Relaxed structures: MnRhCd2

In MnRhCd2, every Mn atom was replaced by V or W. Each began in the structure of MnRhCd2, and the atoms and the lattice relaxed within its symmetry.

WRhCd2 (Fm-3m), held on the lattice of MnRhCd2, relaxed in PBE (VASP):
{"group": "Fm-3m", "cell": {"a": 6.502}, "sites": [["Cd", "8c", 0.25, 0.25, 0.25], ["Rh", "4a", 0, 0, 0], ["W", "4b", 0, 0, 0.5]]}
